Relaxed structures: SnPb2Se2Te

Films of SnPb2Se2Te with (100) faces were cut to different thicknesses. Each has the bulk's composition, and bare surfaces. Indices refer to the conventional cell of the ordered crystal (Immm). The in-plane lattice was held at the bulk's, and all atoms relaxed.

The (100) surface of SnPb2Se2Te (Immm), 4.3 Å film, relaxed in PBEsol (GPAW):
12
Lattice="13.0556 0 0 0 6.1514 0 0 0 15.1737" pbc="T T F"
Te 6.528 0 6.421
Se 2.115 0 6.637
Se 10.941 0 6.637
Pb 2.242 3.076 6.716
Pb 10.813 3.076 6.716
Sn 6.528 3.076 6.766
Sn 0 0 8.408
Pb 4.285 0 8.458
Pb 8.77 0 8.458
Se 4.413 3.076 8.537
Se 8.643 3.076 8.537
Te 0 3.076 8.753

The (100) surface of SnPb2Se2Te (Immm), 6.5 Å film, relaxed in PBEsol (GPAW):
18
Lattice="13.0556 0 0 0 6.1514 0 0 0 17.3474" pbc="T T F"
Te 6.528 0 6.382
Pb 2.357 3.076 6.634
Sn 6.528 3.076 6.602
Pb 10.698 3.076 6.634
Se 2.024 0 6.691
Se 11.032 0 6.691
Sn 0 0 8.674
Pb 4.282 0 8.674
Pb 8.773 0 8.674
Te 0 3.076 8.674
Se 4.462 3.076 8.674
Se 8.594 3.076 8.674
Se 2.024 0 10.656
Se 11.032 0 10.656
Pb 2.357 3.076 10.713
Sn 6.528 3.076 10.745
Pb 10.698 3.076 10.713
Te 6.528 0 10.966

The (100) surface of SnPb2Se2Te (Immm), 8.7 Å film, relaxed in PBEsol (GPAW):
24
Lattice="13.0556 0 0 0 6.1514 0 0 0 19.5211" pbc="T T F"
Te 6.528 0 6.36
Se 2.092 0 6.508
Se 10.964 0 6.508
Pb 2.309 3.076 6.599
Pb 10.746 3.076 6.599
Sn 6.528 3.076 6.777
Sn 0 0 8.311
Pb 4.251 0 8.414
Pb 8.805 0 8.414
Te 0 3.076 8.578
Se 4.389 3.076 8.566
Se 8.667 3.076 8.566
Te 6.528 0 10.943
Se 2.139 0 10.955
Se 10.917 0 10.955
Pb 2.277 3.076 11.107
Pb 10.778 3.076 11.107
Sn 6.528 3.076 11.21
Sn 0 0 12.744
Pb 4.218 0 12.922
Pb 8.837 0 12.922
Se 4.436 3.076 13.013
Se 8.62 3.076 13.013
Te 0 3.076 13.161
